Relaxed structures: In2GaP3

One point defect at a time was put into In2GaP3: In-on-P antisite (site 1 of 4); Ga vacancy; In vacancy (site 1 of 3). The perfect cell has 24 atoms. Its lattice was held, and the atoms relaxed.

In2GaP3 (Pmm2), relaxed in PBEsol (VASP):
{"group": "Pmm2", "cell": {"a": 4.046, "b": 12.158, "c": 5.737}, "sites": [["Ga", "2g", 0, 0.1618, 0.9983], ["In", "1b", 0, 0.5, 0.0014], ["In", "1c", 0.5, 0, 0.4981], ["In", "2h", 0.5, 0.3257, 0.5007], ["P", "1a", 0, 0, 0.7655], ["P", "1d", 0.5, 0.5, 0.2626], ["P", "2g", 0, 0.3221, 0.7639], ["P", "2h", 0.5, 0.1637, 0.2234]]}

A neutral In-on-P antisite (site 1 of 4) in In2GaP3 (Pmm2), 24-atom cell, spin-polarized, relaxed in PBEsol (VASP):
24
Lattice="-4.046 0 -5.7372 4.046 0 -5.7372 0 -12.1577 0" pbc="T T T"
In -0.002 -6.065 -11.452
In -2.023 -8.193 -8.6
In -2.023 -3.963 -8.589
In 2.023 -3.927 -8.574
In 2.023 -8.049 -8.539
In 2.023 -0.142 -8.547
P -0.001 -8.208 -7.083
P 0.001 -3.918 -7.088
P 0.001 -0.046 -7.082
Ga 0.151 -10.203 -5.842
Ga 3.895 -10.203 -5.842
In 0.002 -6.065 -5.715
Ga 0.006 -1.988 -5.734
Ga 4.04 -1.988 -5.734
In -2.023 -10.16 -4.515
P -2.023 -2.02 -4.481
P 2.023 -10.17 -4.442
P 2.023 -2.002 -4.449
P 2.023 -6.076 -4.223
P -2.023 -6.008 -4.241
In 2.023 -0.011 -2.882
P -0.001 -3.918 -1.351
P 0.001 -8.208 -1.345
P -0.001 -0.046 -1.345

A neutral In-on-P antisite (site 1 of 4) in In2GaP3 (Pmm2), 24-atom cell, spin-polarized, relaxed in r2SCAN (VASP):
24
Lattice="-4.0597 0 -5.7639 4.0597 0 -5.7639 0 -12.2005 0" pbc="T T T"
In -0.001 -6.086 -11.504
In -2.03 -8.224 -8.643
In 2.03 -8.077 -8.574
In -2.03 -3.976 -8.632
In 2.03 -3.944 -8.614
In 2.03 -0.138 -8.582
P -0.002 -8.237 -7.117
P 0 -3.93 -7.121
P 0 -0.048 -7.114
Ga 0.149 -10.238 -5.869
Ga 3.911 -10.238 -5.869
Ga 0.004 -1.996 -5.762
Ga 4.056 -1.996 -5.762
In 0.001 -6.086 -5.74
In -2.03 -10.195 -4.533
P 2.03 -10.207 -4.469
P -2.03 -2.026 -4.496
P 2.03 -2.01 -4.471
P -2.03 -6.03 -4.26
P 2.03 -6.097 -4.243
In 2.03 -0.01 -2.898
P 0.002 -8.237 -1.353
P 0 -3.93 -1.358
P 0 -0.048 -1.35

A neutral Ga vacancy in In2GaP3 (Pmm2), 24-atom cell, relaxed in PBEsol (VASP):
23
Lattice="-4.046 0 -5.7372 4.046 0 -5.7372 0 -12.1577 0" pbc="T T T"
In -1.963 -12.079 -8.626
In 1.963 -12.079 -8.626
In -1.925 -8.263 -8.569
In 1.925 -8.263 -8.569
In -2.006 -3.953 -8.616
In 2.006 -3.953 -8.616
P 0 -11.948 -6.97
P 0 -3.928 -7.049
P 0 -8.548 -6.876
In 0 -6.212 -5.757
Ga 0 -1.872 -5.772
P -2.003 -10.14 -4.55
P 2.003 -10.14 -4.55
P -2.035 -1.958 -4.455
P 2.035 -1.958 -4.455
P -2.035 -6.11 -4.212
P 2.035 -6.11 -4.212
P 0 -12.134 -1.4
P 0 -8.246 -1.413
P 0 -3.912 -1.365
Ga 0 -10.177 -0.02
In 0 -6.1 -0.019
Ga 0 -1.933 -0.037

A neutral In vacancy (site 1 of 3) in In2GaP3 (Pmm2), 24-atom cell, spin-polarized, relaxed in PBEsol (VASP):
{"group": "Amm2", "cell": {"a": 12.158, "b": 8.092, "c": 11.474}, "sites": [["Ga", "8f", 0.1536, 0.2478, 0.251], ["In", "2a", 0, 0, 0.4969], ["In", "4c", 0.3098, 0, 0.0028], ["In", "4c", 0.3236, 0, 0.5], ["In", "4e", 0.5, 0.2487, 0.2498], ["P", "2b", 0.5, 0, 0.1135], ["P", "2b", 0.5, 0, 0.6179], ["P", "4c", 0.1315, 0, 0.1322], ["P", "4c", 0.1617, 0, 0.6388], ["P", "4d", 0, 0.2296, 0.8773], ["P", "8f", 0.3186, 0.2493, 0.3662]]}

A neutral In vacancy (site 1 of 3) in In2GaP3 (Pmm2), 24-atom cell, spin-polarized, relaxed in r2SCAN (VASP) (doubtful):
{"group": "Amm2", "cell": {"a": 12.201, "b": 8.119, "c": 11.528}, "sites": [["Ga", "8f", 0.154, 0.2492, 0.2515], ["In", "2a", 0, 0, 0.4987], ["In", "4c", 0.3126, 0, 0.0012], ["In", "4c", 0.3236, 0, 0.4999], ["In", "4e", 0.5, 0.2488, 0.2493], ["P", "2b", 0.5, 0, 0.1135], ["P", "2b", 0.5, 0, 0.6174], ["P", "4c", 0.1417, 0, 0.1357], ["P", "4c", 0.1623, 0, 0.6389], ["P", "4d", 0, 0.2372, 0.8753], ["P", "8f", 0.3193, 0.249, 0.3658]]}
